Relaxed structures: Ca3AuSn3Ge2

In Ca3AuSn3Ge2, one Ca atom in 9 was replaced by Na or Sc. All runs used one cell of 27 atoms, in which the atoms and the lattice relaxed.

Ca3AuSn3Ge2 (P31m), relaxed in HISS:
{"group": "P31m", "cell": {"a": 7.579, "c": 4.457}, "sites": [["Au", "1a", 0, 0, 0.9999], ["Ca", "3c", 0, 0.4074, 0.0001], ["Ge", "2b", "1/3", "2/3", 0.5002], ["Sn", "3c", 0, 0.7474, 0.4998]]}

Ca3AuSn3Ge2 (P31m), relaxed in HSE06:
{"group": "P31m", "cell": {"a": 7.603, "c": 4.457}, "sites": [["Au", "1a", 0, 0, 0], ["Ca", "3c", 0, 0.4066, 0], ["Ge", "2b", "1/3", "2/3", 0.5001], ["Sn", "3c", 0, 0.747, 0.4999]]}

Na substituting for Ca in Ca3AuSn3Ge2 (P31m), 1 in 9, relaxed in r2SCAN:
27
Lattice="-3.7598 6.5795 4.4504 -3.7598 -6.5795 4.4504 7.5194 0 4.4503" pbc="T T T"
Ca -1.512 -2.694 4.447
Ca -1.512 2.694 4.447
Au -0.056 0 4.452
Ca 3.027 0 4.452
Sn -2.796 -4.919 6.653
Ge 0.011 -4.358 6.69
Ge -3.743 -2.224 6.66
Ge 3.76 -2.201 6.671
Sn 0.948 -1.661 6.686
Sn -1.94 0 6.703
Sn 5.609 0 6.661
Sn 0.948 1.661 6.686
Ge -3.743 2.224 6.66
Ge 3.76 2.201 6.671
Ge 0.011 4.358 6.69
Sn -2.796 4.919 6.653
Ca 2.24 -3.918 8.901
Ca -1.539 -2.66 8.903
Na -4.451 0 8.901
Au -0.011 0 8.924
Ca 3.061 0 8.898
Ca -1.539 2.66 8.903
Ca 2.24 3.918 8.901
Sn 0.972 -1.668 11.141
Sn -1.938 0 11.116
Sn 0.972 1.668 11.141
Au 0.013 0 13.332

Na substituting for Ca in Ca3AuSn3Ge2 (P31m), 1 in 9, relaxed in PBEsol:
27
Lattice="-3.743 6.5226 4.4015 -3.743 -6.5226 4.4015 7.4861 0 4.4016" pbc="T T T"
Ca -1.51 -2.67 4.399
Au -0.03 0 4.4
Ca 3.025 0 4.404
Ca -1.51 2.67 4.399
Sn -2.789 -4.877 6.58
Ge 0.009 -4.323 6.616
Ge -3.731 -2.201 6.589
Ge 3.74 -2.179 6.598
Sn 0.94 -1.645 6.613
Sn -1.918 0 6.623
Sn 5.591 0 6.591
Sn 0.94 1.645 6.613
Ge -3.731 2.201 6.589
Ge 3.74 2.179 6.598
Ge 0.009 4.323 6.616
Sn -2.789 4.877 6.58
Ca 2.225 -3.878 8.805
Ca -1.536 -2.643 8.804
Au -7.472 0 8.788
Na -4.423 0 8.802
Au -0.005 0 8.822
Ca 3.051 0 8.801
Ca -1.536 2.643 8.804
Ca 2.225 3.878 8.805
Sn 0.957 -1.654 11.018
Sn -1.915 0 10.995
Sn 0.957 1.654 11.018

Na substituting for Ca in Ca3AuSn3Ge2 (P31m), 1 in 9, relaxed in HISS:
27
Lattice="-3.7123 6.6326 4.4741 -3.7123 -6.6326 4.4741 7.4277 0 4.4767" pbc="T T T"
Ca -1.494 -2.734 4.47
Au -0.086 0 4.477
Ca 3.018 0 4.476
Ca -1.494 2.734 4.47
Sn -2.757 -4.979 6.691
Ge 0.022 -4.381 6.727
Ge -3.686 -2.252 6.697
Ge 3.727 -2.231 6.708
Sn 0.941 -1.65 6.72
Sn -1.929 0 6.75
Sn 5.531 0 6.697
Sn 0.941 1.65 6.72
Ge 3.727 2.231 6.708
Ge -3.686 2.252 6.697
Ge 0.022 4.381 6.727
Sn -2.757 4.979 6.691
Ca 2.215 -3.924 8.95
Ca 3.057 0 8.949
Ca 2.215 3.924 8.95
Ca -1.517 -2.699 8.953
Na -4.391 0 8.952
Au -0.028 0 8.971
Ca -1.517 2.699 8.953
Sn 0.964 -1.656 11.203
Sn -1.927 0 11.169
Sn 0.964 1.656 11.203
Au -0.027 0 13.405

Na substituting for Ca in Ca3AuSn3Ge2 (P31m), 1 in 9, relaxed in HSE06:
27
Lattice="-3.7536 6.61 4.4691 -3.7536 -6.61 4.4691 7.5078 0 4.4697" pbc="T T T"
Ca -1.515 -2.717 4.466
Au -0.058 0 4.471
Ca 3.044 0 4.47
Ca -1.515 2.717 4.466
Sn -2.794 -4.951 6.682
Ge 0.014 -4.376 6.717
Ge -3.736 -2.237 6.691
Ge 3.758 -2.214 6.699
Sn 0.943 -1.657 6.714
Sn -1.934 0 6.737
Sn 5.605 0 6.69
Sn 0.943 1.657 6.714
Ge -3.736 2.237 6.691
Ge 3.758 2.214 6.699
Ge 0.014 4.376 6.717
Sn -2.794 4.951 6.682
Ca 2.232 -3.92 8.938
Ca -1.54 -2.685 8.941
Na -4.436 0 8.939
Ca 3.077 0 8.937
Ca -1.54 2.685 8.941
Ca 2.232 3.92 8.938
Au -0.01 0 8.96
Sn 0.966 -1.665 11.189
Sn -1.932 0 11.158
Sn 0.966 1.665 11.189
Au 0.002 0 13.39

Sc substituting for Ca in Ca3AuSn3Ge2 (P31m), 1 in 9, relaxed in r2SCAN:
27
Lattice="-3.9547 6.2984 4.4105 -3.9547 -6.2984 4.4105 7.898 0 4.4002" pbc="T T T"
Sn -1.958 0 2.208
Ca -1.689 -2.517 4.428
Au 0.241 0 4.408
Ca 3.243 0 4.413
Ca -1.689 2.517 4.428
Ge -0.135 -4.338 6.53
Ge -0.135 4.338 6.53
Ge 3.857 -2.068 6.615
Sn 0.903 -1.702 6.598
Sn -1.955 0 6.648
Sn 0.903 1.702 6.598
Ge 3.857 2.068 6.615
Sn -3.042 -4.602 6.65
Ge -4.077 -1.958 6.683
Ge -4.077 1.958 6.683
Sn -3.042 4.602 6.65
Ca 2.311 -3.84 8.805
Ca -1.635 -2.528 8.802
Sc -4.549 0 8.818
Au 0.249 0 8.787
Ca 3.23 0 8.801
Ca -1.635 2.528 8.802
Ca 2.311 3.84 8.805
Au -7.335 0 8.854
Sn 0.924 -1.654 11
Sn -1.974 0 10.97
Sn 0.924 1.654 11

Sc substituting for Ca in Ca3AuSn3Ge2 (P31m), 1 in 9, relaxed in PBEsol:
27
Lattice="-3.8822 6.3108 4.3592 -3.8822 -6.3108 4.3592 7.7583 0 4.3536" pbc="T T T"
Sn -1.897 0 2.164
Ca -1.646 -2.535 4.38
Au 0.129 0 4.357
Ca 3.154 0 4.362
Ca -1.646 2.535 4.38
Ge -0.09 -4.362 6.452
Ge 3.821 -2.068 6.536
Sn 0.922 -1.689 6.519
Sn 0.922 1.689 6.519
Ge 3.821 2.068 6.536
Ge -0.09 4.362 6.452
Sn -2.946 -4.626 6.576
Ge -3.976 -1.96 6.611
Sn -1.908 0 6.575
Ge -3.976 1.96 6.611
Sn -2.946 4.626 6.576
Ca 2.279 -3.812 8.704
Ca -1.592 -2.539 8.703
Sc -4.569 0 8.712
Au 0.167 0 8.691
Ca 3.159 0 8.703
Ca -1.592 2.539 8.703
Ca 2.279 3.812 8.704
Au -7.39 0 8.757
Sn 0.949 -1.64 10.883
Sn -1.899 0 10.863
Sn 0.949 1.64 10.883

Sc substituting for Ca in Ca3AuSn3Ge2 (P31m), 1 in 9, relaxed in HISS:
27
Lattice="-3.9611 6.2706 4.4228 -3.9611 -6.2706 4.4228 7.9099 0 4.4116" pbc="T T T"
Sn -1.947 0 2.218
Ca -1.708 -2.52 4.442
Au 0.254 0 4.408
Ca 3.272 0 4.431
Ca -1.708 2.52 4.442
Ge -0.132 -4.321 6.548
Ge -0.132 4.321 6.548
Ge 3.867 -2.068 6.635
Sn 0.894 -1.682 6.611
Sn 0.894 1.682 6.611
Ge 3.867 2.068 6.635
Sn -3.041 -4.597 6.664
Ge -4.083 -1.942 6.709
Sn -1.944 0 6.671
Ge -4.083 1.942 6.709
Sn -3.041 4.597 6.664
Ca 2.3 -3.8 8.83
Ca -1.645 -2.543 8.824
Sc -4.554 0 8.841
Au 0.251 0 8.81
Ca 3.251 0 8.82
Ca -1.645 2.543 8.824
Ca 2.3 3.8 8.83
Au -7.374 0 8.884
Sn 0.922 -1.624 11.036
Sn -1.966 0 10.984
Sn 0.922 1.624 11.036

Sc substituting for Ca in Ca3AuSn3Ge2 (P31m), 1 in 9, relaxed in HSE06:
27
Lattice="-3.9442 6.3275 4.4254 -3.9442 -6.3275 4.4254 7.8792 0 4.4169" pbc="T T T"
Sn -1.934 0 2.212
Ca -1.689 -2.544 4.443
Au 0.192 0 4.42
Ca 3.231 0 4.433
Ca -1.689 2.544 4.443
Ge -0.115 -4.364 6.55
Ge 3.865 -2.082 6.637
Sn 0.909 -1.696 6.617
Sn 0.909 1.696 6.617
Ge 3.865 2.082 6.637
Ge -0.115 4.364 6.55
Sn -3.013 -4.639 6.676
Ge -4.055 -1.966 6.706
Sn -1.94 0 6.674
Ge -4.055 1.966 6.706
Sn -3.013 4.639 6.676
Ca 2.302 -3.835 8.836
Ca -1.629 -2.557 8.832
Sc -4.57 0 8.847
Au 0.211 0 8.818
Ca 3.221 0 8.828
Ca -1.629 2.557 8.832
Ca 2.302 3.835 8.836
Au -7.385 0 8.894
Sn 0.936 -1.641 11.045
Sn -1.948 0 11.008
Sn 0.936 1.641 11.045
